Relaxed structures: BaMg2Ag4

One point defect at a time was put into BaMg2Ag4: Mg-on-Ag antisite; Ba vacancy; H interstitial. The perfect cell has 28 atoms. Its lattice was held, and the atoms relaxed.

BaMg2Ag4 (I4/mmm), relaxed in r2SCAN:
{"group": "I4/mmm", "cell": {"a": 7.347, "c": 5.809}, "sites": [["Ag", "8h", 0.1917, 0.1917, 0.5], ["Ba", "2a", 0, 0, 0], ["Mg", "4d", 0, 0.5, 0.25]]}

BaMg2Ag4 (I4/mmm), relaxed in r2SCAN+D3(BJ):
{"group": "I4/mmm", "cell": {"a": 7.286, "c": 5.744}, "sites": [["Ag", "8h", 0.1923, 0.1923, 0.5], ["Ba", "2a", 0, 0, 0], ["Mg", "4d", 0, 0.5, 0.25]]}

A neutral Mg-on-Ag antisite in BaMg2Ag4 (I4/mmm), 28-atom cell, relaxed in r2SCAN:
{"group": "Imm2", "cell": {"a": 10.39, "b": 11.617, "c": 10.39}, "sites": [["Ag", "2a", 0, 0, 0.3157], ["Ag", "2b", 0, 0.5, 0.3081], ["Ag", "2b", 0, 0.5, 0.6912], ["Ag", "4c", 0.1922, 0.5, 0.4998], ["Ag", "4c", 0.1927, 0, 0.5022], ["Ag", "4d", 0, 0.2409, 0.8069], ["Ag", "4d", 0, 0.2486, 0.1907], ["Ag", "8e", 0.191, 0.2505, 0.9991], ["Ba", "2a", 0, 0, 0.008], ["Ba", "2b", 0, 0.5, 0.9988], ["Ba", "4d", 0, 0.254, 0.498], ["Mg", "2a", 0, 0, 0.6837], ["Mg", "8e", 0.2419, 0.3737, 0.2505], ["Mg", "8e", 0.2483, 0.375, 0.7502]]}

A neutral Mg-on-Ag antisite in BaMg2Ag4 (I4/mmm), 28-atom cell, relaxed in PBEsol:
{"group": "Imm2", "cell": {"a": 10.264, "b": 11.459, "c": 10.264}, "sites": [["Ag", "2a", 0, 0, 0.3151], ["Ag", "2b", 0, 0.5, 0.3083], ["Ag", "2b", 0, 0.5, 0.6915], ["Ag", "4c", 0.1928, 0.5, 0.5], ["Ag", "4c", 0.1941, 0, 0.5021], ["Ag", "4d", 0, 0.2428, 0.807], ["Ag", "4d", 0, 0.2475, 0.1909], ["Ag", "8e", 0.1916, 0.2502, 0.9991], ["Ba", "2a", 0, 0, 0.0071], ["Ba", "2b", 0, 0.5, 0.9991], ["Ba", "4d", 0, 0.2539, 0.4982], ["Mg", "2a", 0, 0, 0.6832], ["Mg", "8e", 0.2406, 0.3735, 0.2506], ["Mg", "8e", 0.2484, 0.3751, 0.7501]]}

A neutral Mg-on-Ag antisite in BaMg2Ag4 (I4/mmm), 28-atom cell, relaxed in r2SCAN+D3(BJ):
{"group": "Imm2", "cell": {"a": 10.304, "b": 11.489, "c": 10.304}, "sites": [["Ag", "2a", 0, 0, 0.3146], ["Ag", "2b", 0, 0.5, 0.3074], ["Ag", "2b", 0, 0.5, 0.6921], ["Ag", "4c", 0.1929, 0.5, 0.4998], ["Ag", "4c", 0.1931, 0, 0.5024], ["Ag", "4d", 0, 0.2416, 0.8062], ["Ag", "4d", 0, 0.2483, 0.1915], ["Ag", "8e", 0.1918, 0.2505, 0.9992], ["Ba", "2a", 0, 0, 0.0072], ["Ba", "2b", 0, 0.5, 0.9989], ["Ba", "4d", 0, 0.2539, 0.4982], ["Mg", "2a", 0, 0, 0.6842], ["Mg", "8e", 0.2422, 0.3737, 0.2505], ["Mg", "8e", 0.2485, 0.3751, 0.7502]]}

A neutral Ba vacancy in BaMg2Ag4 (I4/mmm), 28-atom cell, relaxed in r2SCAN:
{"group": "I4/mmm", "cell": {"a": 10.39, "c": 11.617}, "sites": [["Ag", "8i", 0, 0.2875, 0], ["Ag", "8j", 0, 0.3173, 0.5], ["Ag", "16n", 0, 0.1895, 0.2418], ["Ba", "2b", 0, 0, 0.5], ["Ba", "4d", 0, 0.5, 0.25], ["Mg", "16m", 0.2495, 0.2495, 0.375]]}

A neutral Ba vacancy in BaMg2Ag4 (I4/mmm), 28-atom cell, relaxed in PBEsol:
{"group": "I4/mmm", "cell": {"a": 10.264, "c": 11.459}, "sites": [["Ag", "8i", 0, 0.2866, 0], ["Ag", "8j", 0, 0.3178, 0.5], ["Ag", "16n", 0, 0.1902, 0.2438], ["Ba", "2b", 0, 0, 0.5], ["Ba", "4d", 0, 0.5, 0.25], ["Mg", "16m", 0.2495, 0.2495, 0.375]]}

A neutral Ba vacancy in BaMg2Ag4 (I4/mmm), 28-atom cell, relaxed in r2SCAN+D3(BJ):
{"group": "I4/mmm", "cell": {"a": 10.304, "c": 11.489}, "sites": [["Ag", "8i", 0, 0.2848, 0], ["Ag", "8j", 0, 0.3174, 0.5], ["Ag", "16n", 0, 0.19, 0.2427], ["Ba", "2b", 0, 0, 0.5], ["Ba", "4d", 0, 0.5, 0.25], ["Mg", "16m", 0.2494, 0.2494, 0.3751]]}

A neutral H interstitial in BaMg2Ag4 (I4/mmm), 28-atom cell, relaxed in r2SCAN:
{"group": "I4/mmm", "cell": {"a": 10.39, "c": 11.617}, "sites": [["Ag", "8i", 0, 0.1907, 0], ["Ag", "8j", 0, 0.1952, 0.5], ["Ag", "16n", 0, 0.3082, 0.2524], ["Ba", "4c", 0, 0.5, 0], ["Ba", "4e", 0, 0, 0.2539], ["H", "2b", 0, 0, 0.5], ["Mg", "16m", 0.2481, 0.2481, 0.1249]]}

A neutral H interstitial in BaMg2Ag4 (I4/mmm), 28-atom cell, relaxed in PBEsol:
{"group": "I4/mmm", "cell": {"a": 10.264, "c": 11.459}, "sites": [["Ag", "8i", 0, 0.1913, 0], ["Ag", "8j", 0, 0.1954, 0.5], ["Ag", "16n", 0, 0.3078, 0.2522], ["Ba", "4c", 0, 0.5, 0], ["Ba", "4e", 0, 0, 0.2531], ["H", "2b", 0, 0, 0.5], ["Mg", "16m", 0.2483, 0.2483, 0.125]]}

A neutral H interstitial in BaMg2Ag4 (I4/mmm), 28-atom cell, relaxed in r2SCAN+D3(BJ):
{"group": "I4/mmm", "cell": {"a": 10.304, "c": 11.489}, "sites": [["Ag", "8i", 0, 0.1914, 0], ["Ag", "8j", 0, 0.1958, 0.5], ["Ag", "16n", 0, 0.3077, 0.2521], ["Ba", "4c", 0, 0.5, 0], ["Ba", "4e", 0, 0, 0.2536], ["H", "2b", 0, 0, 0.5], ["Mg", "16m", 0.2482, 0.2482, 0.1249]]}
